Relaxed structures: WRh3

Films of WRh3 with (10-10) faces were cut to different thicknesses. Each has the bulk's composition, and bare surfaces. The in-plane lattice was held at the bulk's, and all atoms relaxed.

The (10-10) surface of WRh3 (P63/mmc), 4.7 Å film, relaxed in r2SCAN:
8
Lattice="5.4652 0 0 0 4.3418 0 0 0 16.1399" pbc="T T F"
Rh 1.359 3.256 6.577
Rh 4.106 3.256 6.577
Rh 0 1.085 7.209
W 2.733 1.085 7.407
W 0 3.256 8.733
Rh 2.733 3.256 8.931
Rh 1.373 1.085 9.563
Rh 4.092 1.085 9.563

The (10-10) surface of WRh3 (P63/mmc), 4.7 Å film, relaxed in PBEsol:
8
Lattice="5.4388 0 0 0 4.3278 0 0 0 16.1399" pbc="T T F"
Rh 1.351 3.246 6.585
Rh 4.087 3.246 6.585
Rh 0 1.082 7.216
W 2.719 1.082 7.395
W 0 3.246 8.745
Rh 2.719 3.246 8.924
Rh 1.368 1.082 9.555
Rh 4.071 1.082 9.555

The (10-10) surface of WRh3 (P63/mmc), 9.4 Å film, relaxed in r2SCAN:
16
Lattice="5.4652 0 0 0 4.3418 0 0 0 20.8502" pbc="T T F"
Rh 1.38 3.256 6.565
Rh 4.085 3.256 6.565
Rh 0 1.085 7.244
W 2.733 1.085 7.361
W 0 3.256 8.749
Rh 2.733 3.256 8.907
Rh 1.345 1.085 9.625
Rh 4.12 1.085 9.625
Rh 1.345 3.256 11.225
Rh 4.12 3.256 11.225
Rh 2.733 1.085 11.943
W 0 1.085 12.101
W 2.733 3.256 13.489
Rh 0 3.256 13.606
Rh 1.38 1.085 14.286
Rh 4.085 1.085 14.286

The (10-10) surface of WRh3 (P63/mmc), 9.4 Å film, relaxed in PBEsol:
16
Lattice="5.4388 0 0 0 4.3278 0 0 0 20.8502" pbc="T T F"
Rh 1.371 3.246 6.583
Rh 4.068 3.246 6.583
Rh 0 1.082 7.255
W 2.719 1.082 7.364
W 0 3.246 8.77
Rh 2.719 3.246 8.913
Rh 1.342 1.082 9.631
Rh 4.097 1.082 9.631
Rh 1.342 3.246 11.219
Rh 4.097 3.246 11.219
Rh 2.719 1.082 11.937
W 0 1.082 12.08
W 2.719 3.246 13.486
Rh 0 3.246 13.595
Rh 1.371 1.082 14.267
Rh 4.068 1.082 14.267

The (10-10) surface of WRh3 (P63/mmc), 14.1 Å film, relaxed in r2SCAN:
24
Lattice="5.4652 0 0 0 4.3418 0 0 0 25.5604" pbc="T T F"
Rh 1.378 3.256 6.552
Rh 4.087 3.256 6.552
Rh 0 1.085 7.229
W 2.733 1.085 7.34
W 0 3.256 8.75
Rh 2.733 3.256 8.882
Rh 1.352 1.085 9.627
Rh 4.113 1.085 9.627
Rh 1.356 3.256 11.218
Rh 4.109 3.256 11.218
W 0 1.085 12.021
Rh 2.733 1.085 11.978
W 2.733 3.256 13.539
Rh 0 3.256 13.583
Rh 1.377 1.085 14.343
Rh 4.089 1.085 14.343
Rh 1.38 3.256 15.933
Rh 4.085 3.256 15.933
Rh 0 1.085 16.678
W 2.733 1.085 16.811
W 0 3.256 18.22
Rh 2.733 3.256 18.331
Rh 1.354 1.085 19.009
Rh 4.111 1.085 19.009

The (10-10) surface of WRh3 (P63/mmc), 14.1 Å film, relaxed in PBEsol:
24
Lattice="5.4388 0 0 0 4.3278 0 0 0 25.5604" pbc="T T F"
Rh 1.37 3.246 6.581
Rh 4.068 3.246 6.581
Rh 0 1.082 7.252
W 2.719 1.082 7.356
W 0 3.246 8.78
Rh 2.719 3.246 8.9
Rh 1.349 1.082 9.644
Rh 4.089 1.082 9.644
Rh 1.352 3.246 11.222
Rh 4.087 3.246 11.222
W 0 1.082 12.02
Rh 2.719 1.082 11.982
W 2.719 3.246 13.541
Rh 0 3.246 13.578
Rh 1.367 1.082 14.339
Rh 4.072 1.082 14.339
Rh 1.37 3.246 15.917
Rh 4.069 3.246 15.917
Rh 0 1.082 16.661
W 2.719 1.082 16.781
W 0 3.246 18.205
Rh 2.719 3.246 18.308
Rh 1.349 1.082 18.979
Rh 4.09 1.082 18.979
